Mg4AsPN6 (Cm)

Mg4AsPN6 was modelled from Mg2PN3 (Cmc21) by replacing 50% of the P by As in an ordered pattern.

r2SCAN: meta-GGA DFT (our DFT code), gave the structure
HSE06: hybrid DFT (VASP), at the r2SCAN geometry
PBEsol: plane-wave DFT (our DFT code), relaxed for itself

Computing times, on virtual CPUs of a shared AMD EPYC server
Method | k-points | One run
r2SCAN (our DFT code) | 5×5×6 | 67 s on 1 CPU
PBEsol (our DFT code) | 5×5×6 | 42 s on 1 CPU
r2SCAN+D3(BJ) (our DFT code) | 5×5×6 | 85 s on 1 CPU
MS-B86bl (VASP) | 5×5×6 | not given
r2SCAN0 (VASP) | 3×3×3 | not given
HSE06 (VASP) | 3×3×3 | not given
HSE06+BSE (VASP) | 7×7×7 | not given
One run is the wall time to compute the 12-atom cell from scratch, at fixed geometry with those k-points, plus any analysis of its bands, orbitals and charges, which differs between methods. The time of a method with +BSE in its name includes its semilocal bands and screening, but not the run whose gap it borrows.

The formation energy's elemental references include orthorhombic P.

The crystal is monoclinic (Cm). Its primitive cell in fractional coordinates:
a, b, c = 5.679, 5.679, 4.877 Å; α, β, γ = 89.91°, 90.09°, 60.23°
N 0.6124 0.3876 0.107
N 0.3693 0.6307 0.635
N 0.9623 0.3388 0.5604
N 0.058 0.6635 0.0618
N 0.6612 0.0377 0.5604
N 0.3365 0.942 0.0618
Mg 0.0046 0.3298 0.9918
Mg 0.0036 0.6718 0.4894
Mg 0.6702 0.9954 0.9918
Mg 0.3282 0.9964 0.4894
As 0.6609 0.3391 0.4821
P 0.3328 0.6672 0.9816

Mg has 4 N at 2.05 to 2.16 Å; As has 4 N at 1.75 to 1.85 Å; P has 4 N at 1.62 to 1.70 Å.

At 0 K, r2SCAN finds no imaginary vibration at the zone centre. Its r2SCAN energy of mixing from Mg2PN3 and Mg2AsN3 in the Cmc21 structure is +6 meV/atom.

Property | r2SCAN | HSE06 | PBEsol
Band gap (eV) | 3.67 | 4.51 | 3.00
Formation energy (eV/atom) | −0.885 | n/a | −0.799
Volume per atom (Å³) | 11.38 | n/a | 11.43
Mean static permittivity | 8.8 | n/a | 9.4
Bulk modulus (GPa) | n/a | n/a | 144
Harmonic-mean electron mass (m_e) | 0.340 | n/a | 0.329

In r2SCAN the gap is indirect; the valence edge is mainly N p. Excitons were added by the Bethe-Salpeter equation (HSE06+BSE, in VASP), on PBEsol bands moved rigidly to the gap of HSE06. The equation's k-mesh and limited bands can put its refractive index 5% off, or 10% near the absorption edge. HSE06's gap is often 1 to 3 eV too narrow in a wide-gap crystal, and about 1 eV in a thin film, which puts the excitons too low by as much, and an index up to 15% too high. In HSE06+BSE, the mean refractive index at 589 nm is 2.16.